Relaxed structures: Ga4AsPSb2

Shear strain was applied to Ga4AsPSb2 between [110] and [001]. The strain is the decrease of the right angle between them, in hundredths of a radian. Only the atoms relaxed in the strained cells.

Ga4AsPSb2 (P-4m2), relaxed in PBE (VASP):
{"group": "P-4m2", "cell": {"a": 4.189, "c": 23.704}, "sites": [["As", "2e", 0, 0, 0.1273], ["Ga", "2g", 0, 0.5, 0.1867], ["Ga", "2g", 0, 0.5, 0.4322], ["Ga", "2g", 0, 0.5, 0.6775], ["Ga", "2g", 0, 0.5, 0.932], ["P", "2e", 0, 0, 0.3773], ["Sb", "1b", 0.5, 0.5, 0], ["Sb", "1c", 0.5, 0.5, 0.5], ["Sb", "2f", 0.5, 0.5, 0.2545]]}

Ga4AsPSb2 (P-4m2), +1.12% shear strain between [110] and [001], relaxed in PBE (VASP):
{"group": "C2", "cell": {"a": 5.925, "b": 5.925, "c": 23.705, "beta": 90.64}, "sites": [["As", "4c", 0.0002, 0.9999, 0.8727], ["Ga", "4c", 0.249, 0.7507, 0.3225], ["Ga", "4c", 0.2493, 0.7508, 0.068], ["Ga", "4c", 0.2494, 0.7508, 0.5678], ["Ga", "4c", 0.2497, 0.7508, 0.8133], ["P", "4c", 0.0002, 0.0002, 0.6227], ["Sb", "2a", 0, 0.4984, 0], ["Sb", "2b", 0, 0.4984, 0.5], ["Sb", "4c", 0.0004, 0.4984, 0.7455]]}

Ga4AsPSb2 (P-4m2), +2.25% shear strain between [110] and [001], relaxed in PBE (VASP):
{"group": "C2", "cell": {"a": 5.925, "b": 5.925, "c": 23.706, "beta": 91.29}, "sites": [["As", "4c", 0.0004, 0, 0.3727], ["Ga", "4c", 0.2481, 0.7512, 0.8225], ["Ga", "4c", 0.2485, 0.7519, 0.568], ["Ga", "4c", 0.2486, 0.7513, 0.0678], ["Ga", "4c", 0.2493, 0.7519, 0.3133], ["P", "4c", 0.0003, 0.0002, 0.1227], ["Sb", "2a", 0, 0.4965, 0], ["Sb", "2b", 0, 0.4969, 0.5], ["Sb", "4c", 0.0009, 0.4968, 0.2455]]}

Ga4AsPSb2 (P-4m2), +3.38% shear strain between [110] and [001], relaxed in PBE (VASP):
{"group": "C2", "cell": {"a": 5.926, "b": 5.925, "c": 23.708, "beta": 91.94}, "sites": [["As", "4c", 0.0005, 0.9998, 0.3727], ["Ga", "4c", 0.2473, 0.7519, 0.8225], ["Ga", "4c", 0.2479, 0.7528, 0.568], ["Ga", "4c", 0.2481, 0.752, 0.0678], ["Ga", "4c", 0.2489, 0.7529, 0.3133], ["P", "4c", 0.0004, 0.0002, 0.1227], ["Sb", "2a", 0, 0.4949, 0], ["Sb", "2b", 0, 0.4955, 0.5], ["Sb", "4c", 0.0012, 0.4953, 0.2455]]}
